Relaxed structures: Mg2CdZnS4

In Mg2CdZnS4, one S atom in 16 (next to 1 Mg and 3 Zn) was replaced by P or Sb. All runs used one cell of 32 atoms, in which the atoms and the lattice relaxed.

P substituting for S (next to 1 Mg and 3 Zn) in Mg2CdZnS4 (R3m), 1 in 16, spin-polarized, relaxed in r2SCAN (VASP):
{"group": "R3m", "cell": {"a": 8.015, "c": 38.992}, "sites": [["Cd", "3a", 0, 0, 0.2509], ["Cd", "9b", 0.0002, 0.5001, 0.2506], ["Mg", "3a", 0, 0, 0.0002], ["Mg", "3a", 0, 0, 0.496], ["Mg", "9b", 0.0014, 0.5007, 0.0034], ["Mg", "9b", 0.1668, 0.3336, 0.8296], ["P", "3a", 0, 0, 0.0688], ["S", "3a", 0, 0, 0.3159], ["S", "3a", 0, 0, 0.5589], ["S", "3a", 0, 0, 0.81], ["S", "9b", 0, 0.5, 0.8097], ["S", "9b", 0.0003, 0.5002, 0.0657], ["S", "9b", 0.0013, 0.5007, 0.316], ["S", "9b", 0.1667, 0.3335, 0.8923], ["Zn", "3a", 0, 0, 0.7501], ["Zn", "9b", 0.001, 0.5005, 0.749]]}

P substituting for S (next to 1 Mg and 3 Zn) in Mg2CdZnS4 (R3m), 1 in 16, spin-polarized, relaxed in PBEsol (VASP):
{"group": "R3m", "cell": {"a": 7.973, "c": 38.899}, "sites": [["Cd", "3a", 0, 0, 0.7511], ["Cd", "9b", 0.0002, 0.5001, 0.7507], ["Mg", "3a", 0, 0, 0.501], ["Mg", "3a", 0, 0, 0.9963], ["Mg", "9b", 0.0008, 0.5004, 0.5033], ["Mg", "9b", 0.1668, 0.3335, 0.3298], ["P", "3a", 0, 0, 0.5674], ["S", "3a", 0, 0, 0.0591], ["S", "3a", 0, 0, 0.3098], ["S", "3a", 0, 0, 0.8157], ["S", "9b", 0.0003, 0.5002, 0.566], ["S", "9b", 0.0019, 0.5009, 0.8154], ["S", "9b", 0.1667, 0.3334, 0.6429], ["S", "9b", 0.1668, 0.3337, 0.3927], ["Zn", "3a", 0, 0, 0.25], ["Zn", "9b", 0.003, 0.5015, 0.2492]]}

Sb substituting for S (next to 1 Mg and 3 Zn) in Mg2CdZnS4 (R3m), 1 in 16, spin-polarized, relaxed in r2SCAN (VASP):
{"group": "R3m", "cell": {"a": 8.018, "c": 39.792}, "sites": [["Cd", "3a", 0, 0, 0.2516], ["Cd", "9b", 0.0018, 0.5009, 0.2499], ["Mg", "3a", 0, 0, 0.4985], ["Mg", "3a", 0, 0, 0.9941], ["Mg", "9b", 0.0002, 0.5001, 0.4972], ["Mg", "9b", 0.0002, 0.5001, 0.0029], ["S", "3a", 0, 0, 0.3159], ["S", "3a", 0, 0, 0.5588], ["S", "3a", 0, 0, 0.8101], ["S", "9b", 0.0084, 0.5042, 0.3135], ["S", "9b", 0.167, 0.3339, 0.399], ["S", "9b", 0.1673, 0.3346, 0.8922], ["S", "9b", 0.1687, 0.3375, 0.1449], ["Sb", "3a", 0, 0, 0.0622], ["Zn", "3a", 0, 0, 0.7514], ["Zn", "9b", 0.1755, 0.3511, 0.0863]]}

Sb substituting for S (next to 1 Mg and 3 Zn) in Mg2CdZnS4 (R3m), 1 in 16, spin-polarized, relaxed in PBEsol (VASP):
{"group": "R3m", "cell": {"a": 7.986, "c": 39.608}, "sites": [["Cd", "3a", 0, 0, 0.2485], ["Cd", "9b", 0.1676, 0.3351, 0.5834], ["Mg", "3a", 0, 0, 0.0014], ["Mg", "3a", 0, 0, 0.5064], ["Mg", "9b", 0.1668, 0.3336, 0.336], ["Mg", "9b", 0.1669, 0.3339, 0.8305], ["S", "3a", 0, 0, 0.1845], ["S", "3a", 0, 0, 0.6901], ["S", "3a", 0, 0, 0.9408], ["S", "9b", 0.0007, 0.5003, 0.4341], ["S", "9b", 0.0013, 0.5006, 0.9407], ["S", "9b", 0.0039, 0.502, 0.6886], ["S", "9b", 0.1713, 0.3425, 0.5201], ["Sb", "3a", 0, 0, 0.438], ["Zn", "3a", 0, 0, 0.7488], ["Zn", "9b", 0.0176, 0.5088, 0.7471]]}
